Crystal record: VIr2Zn (P4/mmm)

VIr2Zn was derived from CrIr2Zn (P4/mmm) by replacing Cr by V.

We optimised the atoms and lattice with plane-wave PBEsol in VASP, keeping the symmetry. For comparison we relaxed it with the machine-learned potential MACE-MPA-0.

Computing times, on virtual CPUs of a shared Intel Xeon server
Method | k-points | One run
PBEsol (VASP) | 13×13×5 | not given
r2SCAN (GPAW) | 13×13×5 | 3 min on 2 CPUs
RPA@r2SCAN (VASP) | n/a | not given
MACE-MPA-0 | n/a | under 1 s on 1 CPU
PBEsol+DMFT (w2dynamics) | 22×22×8 | not given
One run is the wall time to compute the 4-atom cell from scratch, at fixed geometry with those k-points, plus any analysis of its bands, orbitals and charges, which differs between methods. The RPA's time for a cell covers about twenty starts of its program, on the primitive cell and several k-meshes, which count as one run. DMFT's k-points and times are for primitive cells, which can have fewer atoms, and one run covers its bands and all the iterations of its loop.

The Fermi velocity is from interpolated bands, which at times puts it 10 to 20% too low. The density of states is a broadened average over interpolated bands, and can be 20% or more from the value at the Fermi level itself.

data_VIr2Zn
_symmetry_space_group_name_H-M 'P4/mmm'
_symmetry_Int_Tables_number 123
_cell_length_a 2.793
_cell_length_b 2.793
_cell_length_c 6.942
_cell_angle_alpha 90
_cell_angle_beta 90
_cell_angle_gamma 90
loop_
_atom_site_label
_atom_site_fract_x
_atom_site_fract_y
_atom_site_fract_z
V1 0 0 0
Zn1 0 0 0.5
Ir1 0.5 0.5 0.2412

Property | Method and value
Formation energy (eV/atom) | PBEsol gives −0.400, MACE-MPA-0 gives −0.404
Volume per atom (Å³) | PBEsol gives 13.54, MACE-MPA-0 gives 14.04
Bulk modulus (GPa) | PBEsol gives 253, MACE-MPA-0 gives 224
Density of states at E_F (states/eV per atom) | PBEsol gives 0.74
Shear modulus (GPa) | PBEsol gives 103, MACE-MPA-0 gives 92
Debye temperature from elasticity (K) | PBEsol gives 362, MACE-MPA-0 gives 344
Highest phonon at Γ (cm⁻¹) | PBEsol gives 293, MACE-MPA-0 gives 241
Mean Fermi velocity (10⁵ m/s) | PBEsol gives 5.1

It has no band gap in PBEsol, and the states at the Fermi level are mainly V d and Ir d. Dynamical mean-field theory (PBEsol+DMFT in w2dynamics; U = 4.9 eV and J = 0.64 eV on V d) describes the paramagnet at 600 K. Such results depend on U and J. The paramagnet is a Fermi liquid. It has a mass enhancement of 1.2 and no large unscreened d moment.

At 0 K, PBEsol finds no imaginary vibration at the zone centre. The RPA's numerical error is about 5 meV per atom in a crystal with a clear gap and 15 in one without, or at times three times that, so it doesn't resolve smaller differences. In RPA@r2SCAN (VASP), at the PBEsol geometry and so with some strain energy, this crystal's formation energy from the elements is −0.428 eV/atom.